Crystal record: Al6PAs3Sb2 (P-4m2)

Al6PAs3Sb2 was built from In6PAs3Sb2 (P-4m2; itself made from InAs by substitution) by replacing In by Al.

We optimised the atoms and lattice with plane-wave r2SCAN in our DFT code, keeping the symmetry. We then ran the hybrid HSE06 (VASP) on the result.

Computing times, on virtual CPUs of a shared AMD EPYC server
Method | k-points | One run
r2SCAN (our DFT code) | 7×7×2 | 66 s on 1 CPU
r2SCAN+D3(BJ) (VASP) | 7×7×2 | not given
TM (VASP) | 7×7×2 | not given
HSE06 (VASP) | 4×4×1 | not given
MN15 (VASP) | 4×4×1 | not given
One run is the wall time to compute the 12-atom cell from scratch, at fixed geometry with those k-points, plus any analysis of its bands, orbitals and charges, which differs between methods.

Spin-orbit coupling is left out of the properties listed below, though the crystal holds Sb. The formation energy's elemental references include orthorhombic P. For the thermal conductivity, force constants were fitted to randomly displaced supercells, with k-meshes of their own, for the phonons' Boltzmann equation with three-phonon, four-phonon and isotope scattering. The crystal is perfect, ordered and at its 0 K volume, and conduction and scattering by electrons are left out. With r2SCAN or PBEsol, half of about 90 measured crystals came within a fifth and nine in ten within a factor of 2, not counting the softest and most anharmonic, for which no value is given. A random alloy can conduct several times less than an ordered one, and tens of times less if its masses differ widely. A learned potential lacks long-range dipole forces, and is typically 10 to 25% from DFT.

The crystal is tetragonal (P-4m2). Its primitive cell in POSCAR format:
Al6PAs3Sb2
1.0
4.1073 0 0
0 4.1073 0
0 0 17.4321
P As Al Sb
1 3 6 2
Direct
0.5 0.5 0.5
0 0 0
0.5 0.5 0.1593
0.5 0.5 0.8407
0 0.5 0.0796
0.5 0 0.2393
0 0.5 0.4255
0.5 0 0.5745
0 0.5 0.7607
0.5 0 0.9204
0 0 0.3323
0 0 0.6677

Band gap (eV): r2SCAN gives 1.23, HSE06 gives 1.52
Formation energy (eV/atom): r2SCAN gives −0.488
Volume per atom (Å³): r2SCAN gives 24.51
Mean lattice thermal conductivity at 300 K (W/(m K)): r2SCAN gives 38.5

In r2SCAN the gap is direct; the valence edge is mainly Sb p and As p. MN15 typically makes a semiconductor's gap 1.1 eV too wide. The hybrid MN15 in the program VASP disagrees on the band gap, giving 2.66 eV. TM in the program VASP disagrees on the formation energy, giving −0.263 eV/atom.

At 0 K, r2SCAN finds no imaginary vibration at the zone centre.